Relaxed structures: Pt3SeS3Te2

The S and Se atoms of Pt3SeS3Te2 were arranged in different patterns on the sites that they share. All patterns used one cell of 18 atoms with 8 of these sites, and the atoms and the lattice relaxed.

Pt3SeS3Te2 (P3m1), P3m1 order with 33% unlike pairs, relaxed in r2SCAN+D3(BJ) (VASP):
{"group": "P3m1", "cell": {"a": 3.759, "c": 15.035}, "sites": [["Pt", "1b", "1/3", "2/3", 0.3383], ["Pt", "1b", "1/3", "2/3", 0.676], ["Pt", "1b", "1/3", "2/3", 0.9946], ["S", "1a", 0, 0, 0.069], ["S", "1a", 0, 0, 0.4175], ["S", "1c", "2/3", "1/3", 0.9193], ["Se", "1a", 0, 0, 0.7643], ["Te", "1c", "2/3", "1/3", 0.2415], ["Te", "1c", "2/3", "1/3", 0.5795]]}

Pt3SeS3Te2 (P3m1), P3m1 order with 33% unlike pairs, relaxed in rev-vdW-DF2 (VASP):
{"group": "P3m1", "cell": {"a": 3.797, "c": 14.653}, "sites": [["Pt", "1b", "1/3", "2/3", 0.3362], ["Pt", "1b", "1/3", "2/3", 0.677], ["Pt", "1b", "1/3", "2/3", 0.9965], ["S", "1a", 0, 0, 0.0728], ["S", "1a", 0, 0, 0.4174], ["S", "1c", "2/3", "1/3", 0.9189], ["Se", "1a", 0, 0, 0.7677], ["Te", "1c", "2/3", "1/3", 0.2364], ["Te", "1c", "2/3", "1/3", 0.5771]]}

Pt3SeS3Te2 (P3m1), P3m1 order with 67% unlike pairs, relaxed in r2SCAN+D3(BJ) (VASP):
{"group": "P3m1", "cell": {"a": 3.764, "c": 14.916}, "sites": [["Pt", "1b", "1/3", "2/3", 0.003], ["Pt", "1b", "1/3", "2/3", 0.3218], ["Pt", "1b", "1/3", "2/3", 0.661], ["S", "1a", 0, 0, 0.242], ["S", "1a", 0, 0, 0.5811], ["S", "1a", 0, 0, 0.9268], ["Se", "1c", "2/3", "1/3", 0.0879], ["Te", "1c", "2/3", "1/3", 0.4182], ["Te", "1c", "2/3", "1/3", 0.7582]]}

Pt3SeS3Te2 (P3m1), P3m1 order with 67% unlike pairs, relaxed in rev-vdW-DF2 (VASP):
{"group": "P3m1", "cell": {"a": 3.802, "c": 14.591}, "sites": [["Pt", "1b", "1/3", "2/3", 0.0017], ["Pt", "1b", "1/3", "2/3", 0.3214], ["Pt", "1b", "1/3", "2/3", 0.6616], ["S", "1a", 0, 0, 0.2399], ["S", "1a", 0, 0, 0.5801], ["S", "1a", 0, 0, 0.9238], ["Se", "1c", "2/3", "1/3", 0.0892], ["Te", "1c", "2/3", "1/3", 0.4207], ["Te", "1c", "2/3", "1/3", 0.7617]]}

Pt3SeS3Te2 (P3m1), P3m1 order with 17% unlike pairs, relaxed in r2SCAN+D3(BJ) (VASP):
{"group": "P3m1", "cell": {"a": 3.757, "c": 30.286}, "sites": [["Pt", "1c", "2/3", "1/3", 0.0045], ["Pt", "1c", "2/3", "1/3", 0.1548], ["Pt", "1c", "2/3", "1/3", 0.3222], ["Pt", "1c", "2/3", "1/3", 0.5074], ["Pt", "1c", "2/3", "1/3", 0.6657], ["Pt", "1c", "2/3", "1/3", 0.8337], ["S", "1a", 0, 0, 0.0419], ["S", "1b", "1/3", "2/3", 0.1155], ["S", "1b", "1/3", "2/3", 0.2829], ["S", "1b", "1/3", "2/3", 0.6264], ["S", "1b", "1/3", "2/3", 0.7943], ["S", "1b", "1/3", "2/3", 0.9678], ["Se", "1a", 0, 0, 0.5498], ["Se", "1b", "1/3", "2/3", 0.4651], ["Te", "1a", 0, 0, 0.2023], ["Te", "1a", 0, 0, 0.3706], ["Te", "1a", 0, 0, 0.7133], ["Te", "1a", 0, 0, 0.8818]]}

Pt3SeS3Te2 (P3m1), P3m1 order with 17% unlike pairs, relaxed in rev-vdW-DF2 (VASP):
{"group": "P3m1", "cell": {"a": 3.798, "c": 29.401}, "sites": [["Pt", "1c", "2/3", "1/3", 0.0034], ["Pt", "1c", "2/3", "1/3", 0.1549], ["Pt", "1c", "2/3", "1/3", 0.3241], ["Pt", "1c", "2/3", "1/3", 0.5055], ["Pt", "1c", "2/3", "1/3", 0.6652], ["Pt", "1c", "2/3", "1/3", 0.8344], ["S", "1a", 0, 0, 0.042], ["S", "1b", "1/3", "2/3", 0.1146], ["S", "1b", "1/3", "2/3", 0.2836], ["S", "1b", "1/3", "2/3", 0.6248], ["S", "1b", "1/3", "2/3", 0.7939], ["S", "1b", "1/3", "2/3", 0.9656], ["Se", "1a", 0, 0, 0.5494], ["Se", "1b", "1/3", "2/3", 0.4619], ["Te", "1a", 0, 0, 0.2041], ["Te", "1a", 0, 0, 0.374], ["Te", "1a", 0, 0, 0.7145], ["Te", "1a", 0, 0, 0.8841]]}

Pt3SeS3Te2 (P3m1), P3m1 order with 0% unlike pairs, relaxed in r2SCAN+D3(BJ) (VASP):
{"group": "P3m1", "cell": {"a": 3.75, "c": 15.327}, "sites": [["Pt", "1b", "1/3", "2/3", 0.329], ["Pt", "1b", "1/3", "2/3", 0.691], ["Pt", "1b", "1/3", "2/3", 0.9888], ["S", "1a", 0, 0, 0.0617], ["S", "1a", 0, 0, 0.7688], ["S", "1c", "2/3", "1/3", 0.9149], ["Se", "1a", 0, 0, 0.4162], ["Te", "1c", "2/3", "1/3", 0.2332], ["Te", "1c", "2/3", "1/3", 0.5964]]}

Pt3SeS3Te2 (P3m1), P3m1 order with 0% unlike pairs, relaxed in rev-vdW-DF2 (VASP):
{"group": "P3m1", "cell": {"a": 3.794, "c": 14.77}, "sites": [["Pt", "1b", "1/3", "2/3", 0.3297], ["Pt", "1b", "1/3", "2/3", 0.6888], ["Pt", "1b", "1/3", "2/3", 0.9911], ["S", "1a", 0, 0, 0.0665], ["S", "1a", 0, 0, 0.7693], ["S", "1c", "2/3", "1/3", 0.9143], ["Se", "1a", 0, 0, 0.42], ["Te", "1c", "2/3", "1/3", 0.2297], ["Te", "1c", "2/3", "1/3", 0.5906]]}
